Relaxed structures: Hf2ZrTi2N5

Biaxial strain was applied to Hf2ZrTi2N5 in the (0001) plane. Positive strain is tensile. The atoms and the rest of the lattice relaxed, so that the only stress is the imposed one.

Hf2ZrTi2N5 (R3m), -1.5% biaxial strain in the (0001) plane, relaxed in LDA:
{"group": "R3m", "cell": {"a": 3.045, "c": 38.263}, "sites": [["Hf", "3a", 0, 0, 0.3964], ["Hf", "3a", 0, 0, 0.7997], ["N", "3a", 0, 0, 0.0979], ["N", "3a", 0, 0, 0.3004], ["N", "3a", 0, 0, 0.5003], ["N", "3a", 0, 0, 0.6955], ["N", "3a", 0, 0, 0.9059], ["Ti", "3a", 0, 0, 0.6029], ["Ti", "3a", 0, 0, 0.9976], ["Zr", "3a", 0, 0, 0.2033]]}

Hf2ZrTi2N5 (R3m), -0.75% biaxial strain in the (0001) plane, relaxed in LDA:
{"group": "R3m", "cell": {"a": 3.069, "c": 38.021}, "sites": [["Hf", "3a", 0, 0, 0.2003], ["Hf", "3a", 0, 0, 0.6036], ["N", "3a", 0, 0, 0.0943], ["N", "3a", 0, 0, 0.3044], ["N", "3a", 0, 0, 0.4996], ["N", "3a", 0, 0, 0.6996], ["N", "3a", 0, 0, 0.9021], ["Ti", "3a", 0, 0, 0.0025], ["Ti", "3a", 0, 0, 0.3971], ["Zr", "3a", 0, 0, 0.7967]]}

Hf2ZrTi2N5 (R3m), +0.75% biaxial strain in the (0001) plane, relaxed in LDA:
{"group": "R3m", "cell": {"a": 3.115, "c": 37.555}, "sites": [["Hf", "3a", 0, 0, 0.2002], ["Hf", "3a", 0, 0, 0.6036], ["N", "3a", 0, 0, 0.0946], ["N", "3a", 0, 0, 0.3041], ["N", "3a", 0, 0, 0.4996], ["N", "3a", 0, 0, 0.6996], ["N", "3a", 0, 0, 0.9021], ["Ti", "3a", 0, 0, 0.0026], ["Ti", "3a", 0, 0, 0.3969], ["Zr", "3a", 0, 0, 0.7967]]}

Hf2ZrTi2N5 (R3m), +1.5% biaxial strain in the (0001) plane, relaxed in LDA:
{"group": "R3m", "cell": {"a": 3.138, "c": 37.329}, "sites": [["Hf", "3a", 0, 0, 0.3964], ["Hf", "3a", 0, 0, 0.7998], ["N", "3a", 0, 0, 0.098], ["N", "3a", 0, 0, 0.3004], ["N", "3a", 0, 0, 0.5004], ["N", "3a", 0, 0, 0.6961], ["N", "3a", 0, 0, 0.9052], ["Ti", "3a", 0, 0, 0.6031], ["Ti", "3a", 0, 0, 0.9973], ["Zr", "3a", 0, 0, 0.2033]]}

Hf2ZrTi2N5 (R3m), +1.5% biaxial strain in the (0001) plane, other dimensions held, relaxed in LDA:
{"group": "R3m", "cell": {"a": 3.138, "c": 37.784}, "sites": [["Hf", "3a", 0, 0, 0.3964], ["Hf", "3a", 0, 0, 0.7998], ["N", "3a", 0, 0, 0.098], ["N", "3a", 0, 0, 0.3004], ["N", "3a", 0, 0, 0.5003], ["N", "3a", 0, 0, 0.6961], ["N", "3a", 0, 0, 0.9052], ["Ti", "3a", 0, 0, 0.6031], ["Ti", "3a", 0, 0, 0.9974], ["Zr", "3a", 0, 0, 0.2032]]}
